Relaxed structures: V3Cu2

Hydrostatic pressure was applied to V3Cu2. The atoms and the lattice relaxed at each pressure.

V3Cu2 (I4/mmm), relaxed in vdW-DF3-opt1 (Quantum ESPRESSO):
{"group": "I4/mmm", "cell": {"a": 3.0, "c": 13.729}, "sites": [["Cu", "4e", 0, 0, 0.2038], ["V", "2a", 0, 0, 0], ["V", "4e", 0, 0, 0.4003]]}

V3Cu2 (I4/mmm), relaxed in LDA (VASP):
{"group": "I4/mmm", "cell": {"a": 2.971, "c": 13.596}, "sites": [["Cu", "4e", 0, 0, 0.2042], ["V", "2a", 0, 0, 0], ["V", "4e", 0, 0, 0.4004]]}

V3Cu2 (I4/mmm), relaxed in r2SCAN+D3(BJ) (our DFT code):
{"group": "I4/mmm", "cell": {"a": 2.99, "c": 13.733}, "sites": [["Cu", "4e", 0, 0, 0.2041], ["V", "2a", 0, 0, 0], ["V", "4e", 0, 0, 0.3996]]}

V3Cu2 (I4/mmm), relaxed in HISS (our DFT code):
{"group": "I4/mmm", "cell": {"a": 3.002, "c": 13.776}, "sites": [["Cu", "4e", 0, 0, 0.2035], ["V", "2a", 0, 0, 0], ["V", "4e", 0, 0, 0.4029]]}

V3Cu2 (I4/mmm), relaxed in AM05 (SIESTA):
{"group": "I4/mmm", "cell": {"a": 2.991, "c": 13.795}, "sites": [["Cu", "4e", 0, 0, 0.2039], ["V", "2a", 0, 0, 0], ["V", "4e", 0, 0, 0.4]]}

V3Cu2 (I4/mmm), at 3 GPa, relaxed in r2SCAN (our DFT code):
{"group": "I4/mmm", "cell": {"a": 2.996, "c": 13.765}, "sites": [["Cu", "4e", 0, 0, 0.2041], ["V", "2a", 0, 0, 0], ["V", "4e", 0, 0, 0.3996]]}

V3Cu2 (I4/mmm), at 3 GPa, relaxed in PBEsol (our DFT code):
{"group": "I4/mmm", "cell": {"a": 2.98, "c": 13.677}, "sites": [["Cu", "4e", 0, 0, 0.204], ["V", "2a", 0, 0, 0], ["V", "4e", 0, 0, 0.4]]}

V3Cu2 (I4/mmm), at 3 GPa, relaxed in vdW-DF3-opt1 (Quantum ESPRESSO):
{"group": "I4/mmm", "cell": {"a": 2.985, "c": 13.66}, "sites": [["Cu", "4e", 0, 0, 0.2039], ["V", "2a", 0, 0, 0], ["V", "4e", 0, 0, 0.4002]]}

V3Cu2 (I4/mmm), at 3 GPa, relaxed in LDA (VASP):
{"group": "I4/mmm", "cell": {"a": 2.957, "c": 13.531}, "sites": [["Cu", "4e", 0, 0, 0.2043], ["V", "2a", 0, 0, 0], ["V", "4e", 0, 0, 0.4003]]}

V3Cu2 (I4/mmm), at 3 GPa, relaxed in r2SCAN+D3(BJ) (our DFT code):
{"group": "I4/mmm", "cell": {"a": 2.976, "c": 13.666}, "sites": [["Cu", "4e", 0, 0, 0.2042], ["V", "2a", 0, 0, 0], ["V", "4e", 0, 0, 0.3995]]}

V3Cu2 (I4/mmm), at 3 GPa, relaxed in HSE06 (our DFT code):
{"group": "I4/mmm", "cell": {"a": 2.998, "c": 13.746}, "sites": [["Cu", "4e", 0, 0, 0.2036], ["V", "2a", 0, 0, 0], ["V", "4e", 0, 0, 0.402]]}

V3Cu2 (I4/mmm), at 3 GPa, relaxed in HISS (our DFT code):
{"group": "I4/mmm", "cell": {"a": 2.987, "c": 13.702}, "sites": [["Cu", "4e", 0, 0, 0.2036], ["V", "2a", 0, 0, 0], ["V", "4e", 0, 0, 0.4026]]}

V3Cu2 (I4/mmm), at 3 GPa, relaxed in AM05 (SIESTA):
{"group": "I4/mmm", "cell": {"a": 2.976, "c": 13.736}, "sites": [["Cu", "4e", 0, 0, 0.204], ["V", "2a", 0, 0, 0], ["V", "4e", 0, 0, 0.3999]]}

V3Cu2 (I4/mmm), at 6 GPa, relaxed in r2SCAN (our DFT code):
{"group": "I4/mmm", "cell": {"a": 2.981, "c": 13.699}, "sites": [["Cu", "4e", 0, 0, 0.2041], ["V", "2a", 0, 0, 0], ["V", "4e", 0, 0, 0.3995]]}

V3Cu2 (I4/mmm), at 6 GPa, relaxed in PBEsol (our DFT code):
{"group": "I4/mmm", "cell": {"a": 2.966, "c": 13.612}, "sites": [["Cu", "4e", 0, 0, 0.204], ["V", "2a", 0, 0, 0], ["V", "4e", 0, 0, 0.3999]]}

V3Cu2 (I4/mmm), at 6 GPa, relaxed in vdW-DF3-opt1 (Quantum ESPRESSO):
{"group": "I4/mmm", "cell": {"a": 2.97, "c": 13.595}, "sites": [["Cu", "4e", 0, 0, 0.2039], ["V", "2a", 0, 0, 0], ["V", "4e", 0, 0, 0.4001]]}

V3Cu2 (I4/mmm), at 6 GPa, relaxed in LDA (VASP):
{"group": "I4/mmm", "cell": {"a": 2.944, "c": 13.471}, "sites": [["Cu", "4e", 0, 0, 0.2044], ["V", "2a", 0, 0, 0], ["V", "4e", 0, 0, 0.4002]]}

V3Cu2 (I4/mmm), at 6 GPa, relaxed in r2SCAN+D3(BJ) (our DFT code):
{"group": "I4/mmm", "cell": {"a": 2.962, "c": 13.603}, "sites": [["Cu", "4e", 0, 0, 0.2042], ["V", "2a", 0, 0, 0], ["V", "4e", 0, 0, 0.3994]]}

V3Cu2 (I4/mmm), at 6 GPa, relaxed in HSE06 (our DFT code):
{"group": "I4/mmm", "cell": {"a": 2.984, "c": 13.673}, "sites": [["Cu", "4e", 0, 0, 0.2038], ["V", "2a", 0, 0, 0], ["V", "4e", 0, 0, 0.4018]]}

V3Cu2 (I4/mmm), at 6 GPa, relaxed in HISS (our DFT code):
{"group": "I4/mmm", "cell": {"a": 2.973, "c": 13.631}, "sites": [["Cu", "4e", 0, 0, 0.2037], ["V", "2a", 0, 0, 0], ["V", "4e", 0, 0, 0.4023]]}

V3Cu2 (I4/mmm), at 6 GPa, relaxed in AM05 (SIESTA):
{"group": "I4/mmm", "cell": {"a": 2.961, "c": 13.676}, "sites": [["Cu", "4e", 0, 0, 0.204], ["V", "2a", 0, 0, 0], ["V", "4e", 0, 0, 0.3998]]}

V3Cu2 (I4/mmm), at 9 GPa, relaxed in r2SCAN (our DFT code):
{"group": "I4/mmm", "cell": {"a": 2.968, "c": 13.637}, "sites": [["Cu", "4e", 0, 0, 0.2042], ["V", "2a", 0, 0, 0], ["V", "4e", 0, 0, 0.3994]]}

V3Cu2 (I4/mmm), at 9 GPa, relaxed in PBEsol (our DFT code):
{"group": "I4/mmm", "cell": {"a": 2.953, "c": 13.551}, "sites": [["Cu", "4e", 0, 0, 0.2041], ["V", "2a", 0, 0, 0], ["V", "4e", 0, 0, 0.3999]]}

V3Cu2 (I4/mmm), at 9 GPa, relaxed in vdW-DF3-opt1 (Quantum ESPRESSO):
{"group": "I4/mmm", "cell": {"a": 2.957, "c": 13.535}, "sites": [["Cu", "4e", 0, 0, 0.204], ["V", "2a", 0, 0, 0], ["V", "4e", 0, 0, 0.4]]}

V3Cu2 (I4/mmm), at 9 GPa, relaxed in LDA (VASP):
{"group": "I4/mmm", "cell": {"a": 2.932, "c": 13.414}, "sites": [["Cu", "4e", 0, 0, 0.2044], ["V", "2a", 0, 0, 0], ["V", "4e", 0, 0, 0.4002]]}

V3Cu2 (I4/mmm), at 9 GPa, relaxed in r2SCAN+D3(BJ) (our DFT code):
{"group": "I4/mmm", "cell": {"a": 2.949, "c": 13.544}, "sites": [["Cu", "4e", 0, 0, 0.2043], ["V", "2a", 0, 0, 0], ["V", "4e", 0, 0, 0.3994]]}

V3Cu2 (I4/mmm), at 9 GPa, relaxed in HSE06 (our DFT code):
{"group": "I4/mmm", "cell": {"a": 2.97, "c": 13.605}, "sites": [["Cu", "4e", 0, 0, 0.2039], ["V", "2a", 0, 0, 0], ["V", "4e", 0, 0, 0.4016]]}

V3Cu2 (I4/mmm), at 9 GPa, relaxed in HISS (our DFT code):
{"group": "I4/mmm", "cell": {"a": 2.961, "c": 13.565}, "sites": [["Cu", "4e", 0, 0, 0.2038], ["V", "2a", 0, 0, 0], ["V", "4e", 0, 0, 0.4021]]}

V3Cu2 (I4/mmm), at 9 GPa, relaxed in AM05 (SIESTA):
{"group": "I4/mmm", "cell": {"a": 2.948, "c": 13.611}, "sites": [["Cu", "4e", 0, 0, 0.2041], ["V", "2a", 0, 0, 0], ["V", "4e", 0, 0, 0.3997]]}
